Trigonal Cd3Hg2SSe4 from first principles

This crystal was derived from Cd3Zn2SSe4 (R3m; itself made from CdSe by substitution) by replacing Zn by Hg.

How was it computed?
Structure relaxed by r2SCAN in the program VASP. Also run on that structure: the hybrid HSE06 (VASP). Relaxed separately: PBEsol (VASP).

Computing times, on virtual CPUs of a shared Intel Xeon server
Method | k-points | One run
r2SCAN (VASP) | 8×8×8 | 4.1 min on 12 CPUs
PBEsol (VASP) | 8×8×8 | 4.3 min on 2 CPUs
SCAN (VASP) | 8×8×8 | 37 min on 6 CPUs
TASK (VASP) | 8×8×8 | 6.1 min on 6 CPUs
SCAN0 (VASP) | 5×5×5 | 51 min on 16 CPUs
HSE06 (VASP) | 5×5×5 | 80 min on 16 CPUs
One run is the wall time to compute the 10-atom cell from scratch, at fixed geometry with those k-points, plus any analysis of its bands, orbitals and charges, which differs between methods.

Spin-orbit coupling is left out of the properties listed below, though the crystal holds Hg. The formation energy's elemental references include the S8 molecule.

Where are the atoms?
The crystal is trigonal (R3m). Its primitive cell in fractional coordinates:
a, b, c = 4.32, 4.32, 17.808 Å; α, β, γ = 90°, 96.97°, 120°
S 0.9005 0.4503 0.3508
Hg 0.2009 0.6004 0.8013
Hg 0.3977 0.1988 0.5965
Se 0.3021 0.651 0.9531
Se 0.4986 0.2493 0.7479
Se 0.6956 0.8478 0.5433
Se 0.1032 0.0516 0.1548
Cd 0.0026 0.0013 0.0039
Cd 0.5948 0.7974 0.3922
Cd 0.804 0.402 0.206

Hg has 4 Se at 2.66 to 2.68 Å.

What does the calculation predict?
Property | Method and value
Band gap (eV) | r2SCAN gives 0.09, HSE06 gives 0.58, PBEsol gives 0.00
Formation energy (eV/atom) | r2SCAN gives −0.548, PBEsol gives −0.420
Volume per atom (Å³) | r2SCAN gives 28.50, PBEsol gives 27.83

The r2SCAN gap is so narrow that the bands may be crossed or inverted. SCAN0 typically makes a semiconductor's gap 0.7 eV too wide. The hybrid SCAN0 in the program VASP disagrees on the band gap, giving 1.23 eV.

What is known of its stability?
At 0 K, the machine-learned potential MACE-MPA-0 finds no imaginary vibration in a supercell of 40 atoms.